Crystal record: HfTaTi2N4 (Pmm2)

This crystal was modelled from HfZrTi2N4 (Pmm2; itself made from ZrN by substitution) by replacing Zr by Ta.

r2SCAN: meta-GGA DFT (our DFT code), gave the structure
HSE06: hybrid DFT (our DFT code), relaxed for itself
PBEsol: plane-wave DFT (our DFT code), relaxed for itself

Computing times, on virtual CPUs of a shared AMD EPYC server
Method | k-points | One run
r2SCAN (our DFT code) | 12×7×7 | 1.7 min on 1 CPU
PBEsol (our DFT code) | 12×7×7 | 63 s on 1 CPU
r2SCAN+D3(BJ)+SOC (our DFT code) | 12×7×7 | 2.2 min on 2 CPUs
OFR2 (VASP) | 12×7×7 | not given
HSE06 (our DFT code) | 10×6×6 | 92 s on 4 CPUs
One run is the wall time to compute the 8-atom cell from scratch, at fixed geometry with those k-points, plus any analysis of its bands, orbitals and charges, which differs between methods.

The resistivity is only the part that phonons cause in a perfect, ordered crystal, by the Boltzmann equation with harmonic phonons and no thermal expansion. In tests, half of 74 compounds measured 1.1 to 2 times r2SCAN's value, or 1.2 to 2.1 times PBEsol's, in part from their defects. A quarter measured more, carbides often several times as much, and a few about a third less than was computed. Spin-orbit coupling is left out, and can matter with Hf or Ta: in tests with Ta, W, Re, Ir and Pt, leaving it out put the resistivity 4 to 36% low. The mean over directions is the inverse of the mean conductivity, and is near a polycrystal's value. HSE06 tends to make a metal's bands too wide and its moments too large, so a GGA is often nearer to measurement.

{"space_group": "Pmm2 (No. 25)", "abc_angstrom": [2.999, 5.291, 5.204], "angles": [90, 90, 90], "sites": [["N", "2g", 0, 0.2443, 0.0053], ["N", "2h", 0.5, 0.2417, 0.4948], ["Ti", "1c", 0.5, 0, 0.8325], ["Ti", "1a", 0, 0, 0.3337], ["Ta", "1d", 0.5, 0.5, 0.168], ["Hf", "1b", 0, 0.5, 0.6656]]}

Property | r2SCAN | HSE06 | PBEsol
Formation energy (eV/atom) | −1.672 | −1.570 | −1.673
Volume per atom (Å³) | 10.32 | 10.20 | 10.14
Resistivity from phonons at 300 K (mean over directions), in μΩ cm | 29.4 | n/a | 21.6
Bulk modulus (GPa) | n/a | n/a | 301

It has no band gap in r2SCAN. It has none in HSE06 either.

At 0 K, r2SCAN finds no imaginary vibration in a supercell of 128 atoms.